Orthorhombic Tl2ZnVF7 from first principles

The starting structure is that of Na2MgAlF7 (Ima2), with Al replaced by V, Na replaced by Tl, and Mg replaced by Zn.

Method
VASP relaxed the atoms and the lattice in PBE+U, with PBE PAW potentials (F, V_pv, Zn, Tl_d), a 520 eV cutoff, Gaussian smearing of 0.05 eV, U = 3.25 eV on V d and 4×4×4 k-points along the computed cell's own vectors. r2SCAN was run once at that geometry, with no U, from the same starting spins. The spins are collinear and spin–orbit coupling is left out, so no moment has an orbital part. An atom's moment is the part within a sphere round it, so the atoms' moments needn't add up to the cell's. In a test, such moments on V to Ni lay typically 0.2 to 0.4 μB from measured ordered moments. In a test, a search of spin orders like the one below ended with antiparallel spins for three in four known antiferromagnets, and with parallel ones for seven in eight ferromagnets.

Computing times, on virtual CPUs of a shared Intel Xeon server
Method | k-points | Work | Runs | Total CPU time
PBE+U (VASP) | 4×4×4 | 1 cell of 22 atoms, relaxed | 3 | 6.8 h
r2SCAN (VASP) | 4×4×4 | 1 cell of 22 atoms, fixed geometry | 1 | 4.4 h
A total includes any relaxation, mostly from another method's geometry, and further runs for band edges, spin states, other properties or references, whose cells and meshes can differ.

The PBE+U formation energy is against the pure elements, each relaxed by the same method but with no U on V. It includes the fitted corrections of Wang et al. (2021) that the Materials Project uses: −0.462 eV for each F and −1.700 eV for each V. In a test on known compounds, such values lay typically 0.05 eV per atom from measured enthalpies, and over 0.18 in one case of ten. It doesn't show whether the crystal is stable against other compounds.

Structure
The crystal is orthorhombic, Ima2 (No. 46), with a = 10.922 Å, b = 8.506 Å, c = 7.792 Å. These and the sites are of the conventional cell, and the computed one has 22 atoms.

Element | Site | Position | Spin moment in PBE+U (μB) | Spin moment in r2SCAN (μB)
F | 8c | 0.1147, 0.0818, 0.4079 | 0.00 | 0.01
F | 8c | 0.1139, 0.4189, 0.2736 | 0.00 | 0.01
F | 4b | 1/4, 0.1645, 0.0914 | 0.00 | 0.00
F | 8c | 0.0871, 0.6995, 0.0891 | 0.00 | 0.00
V | 4a | 0, 0, 0.5909 | 1.90 | 1.86
Zn | 4b | 1/4, 0.2543, 0.3397 | 0.00 | 0.00
Tl | 4b | 3/4, 0.1991, 0.3324 | 0.00 | 0.00
Tl | 4a | 0, 0, 0.0794 | 0.00 | 0.00

Results
Property | Method and value
Net spin moment of the 22-atom cell | PBE+U gives 4.00 μB, r2SCAN gives 4.00 μB
Formation energy | PBE+U gives −2.647 eV/atom
Volume | PBE+U gives 16.45 Å³ per atom

In PBE+U the state given has parallel spins, and a gap at the computed k-points. Its spins started with sizes of 3 μB on V. The crystal was first relaxed from a start with parallel spins, and one other pattern of signs was then tried at that geometry. The first state is the one given. The other had antiparallel spins that cancel, and lay within 1 meV per atom of V of it, above or below. So small a difference leaves the true order open. The relaxation kept the symmetry of the atoms and their starting spins. Any distortions of under 0.02 Å were then averaged out.